Relaxed structures: HfZrAs2P2

A uniaxial stress strained HfZrAs2P2 along [100]. Positive strain is tensile. Indices refer to the conventional cell of the ordered crystal (Pm). The atoms and the rest of the lattice relaxed, so that the only stress is the imposed one.

HfZrAs2P2 (Pm), -2.4% uniaxial strain along [100], relaxed in PBE (VASP):
{"group": "Pm", "cell": {"a": 6.517, "b": 3.638, "c": 8.97, "beta": 90.79}, "sites": [["As", "1a", 0.4174, 0, 0.3514], ["As", "1a", 0.8749, 0, 0.5443], ["As", "1b", 0.0923, 0.5, 0.853], ["As", "1b", 0.1242, 0.5, 0.4594], ["Hf", "1a", 0.285, 0, 0.667], ["Hf", "1b", 0.7316, 0.5, 0.328], ["P", "1a", 0.3882, 0, 0.9632], ["P", "1a", 0.9058, 0, 0.1443], ["P", "1b", 0.5858, 0.5, 0.6499], ["P", "1b", 0.6081, 0.5, 0.04], ["Zr", "1a", 0.7643, 0, 0.8424], ["Zr", "1b", 0.2223, 0.5, 0.1569]]}

HfZrAs2P2 (Pm), -1.2% uniaxial strain along [100], relaxed in PBE (VASP):
{"group": "Pm", "cell": {"a": 6.597, "b": 3.624, "c": 8.946, "beta": 90.73}, "sites": [["As", "1a", 0.4185, 0, 0.352], ["As", "1a", 0.8761, 0, 0.5445], ["As", "1b", 0.0911, 0.5, 0.8533], ["As", "1b", 0.1234, 0.5, 0.4592], ["Hf", "1a", 0.2858, 0, 0.6669], ["Hf", "1b", 0.7313, 0.5, 0.3284], ["P", "1a", 0.3892, 0, 0.9628], ["P", "1a", 0.9071, 0, 0.1441], ["P", "1b", 0.5848, 0.5, 0.6489], ["P", "1b", 0.6066, 0.5, 0.0404], ["Zr", "1a", 0.7643, 0, 0.8424], ["Zr", "1b", 0.2219, 0.5, 0.1571]]}

HfZrAs2P2 (Pm), +1.2% uniaxial strain along [100], relaxed in PBE (VASP):
{"group": "Pm", "cell": {"a": 6.757, "b": 3.599, "c": 8.899, "beta": 90.62}, "sites": [["As", "1a", 0.4202, 0, 0.3528], ["As", "1a", 0.878, 0, 0.545], ["As", "1b", 0.089, 0.5, 0.8535], ["As", "1b", 0.1219, 0.5, 0.4591], ["Hf", "1a", 0.2877, 0, 0.6666], ["Hf", "1b", 0.7305, 0.5, 0.329], ["P", "1a", 0.3909, 0, 0.9622], ["P", "1a", 0.9094, 0, 0.1438], ["P", "1b", 0.5834, 0.5, 0.6474], ["P", "1b", 0.6038, 0.5, 0.041], ["Zr", "1a", 0.7644, 0, 0.8425], ["Zr", "1b", 0.2207, 0.5, 0.1571]]}

HfZrAs2P2 (Pm), +2.4% uniaxial strain along [100], relaxed in PBE (VASP):
{"group": "Pm", "cell": {"a": 6.837, "b": 3.587, "c": 8.877, "beta": 90.56}, "sites": [["As", "1a", 0.421, 0, 0.3531], ["As", "1a", 0.8788, 0, 0.5451], ["As", "1b", 0.0881, 0.5, 0.8535], ["As", "1b", 0.1213, 0.5, 0.4591], ["Hf", "1a", 0.2888, 0, 0.6665], ["Hf", "1b", 0.7301, 0.5, 0.3291], ["P", "1a", 0.3917, 0, 0.9621], ["P", "1a", 0.9105, 0, 0.1437], ["P", "1b", 0.5828, 0.5, 0.6468], ["P", "1b", 0.6024, 0.5, 0.0412], ["Zr", "1a", 0.7646, 0, 0.8426], ["Zr", "1b", 0.22, 0.5, 0.1572]]}

HfZrAs2P2 (Pm), +2.4% uniaxial strain along [100], other dimensions held, relaxed in PBE (VASP):
{"group": "Pm", "cell": {"a": 6.837, "b": 3.611, "c": 8.922, "beta": 90.69}, "sites": [["As", "1a", 0.4207, 0, 0.3527], ["As", "1a", 0.8789, 0, 0.5449], ["As", "1b", 0.0886, 0.5, 0.8531], ["As", "1b", 0.1211, 0.5, 0.4591], ["Hf", "1a", 0.2888, 0, 0.6665], ["Hf", "1b", 0.73, 0.5, 0.3288], ["P", "1a", 0.3917, 0, 0.9622], ["P", "1a", 0.9102, 0, 0.1442], ["P", "1b", 0.5827, 0.5, 0.6477], ["P", "1b", 0.6024, 0.5, 0.041], ["Zr", "1a", 0.7646, 0, 0.8428], ["Zr", "1b", 0.2201, 0.5, 0.157]]}
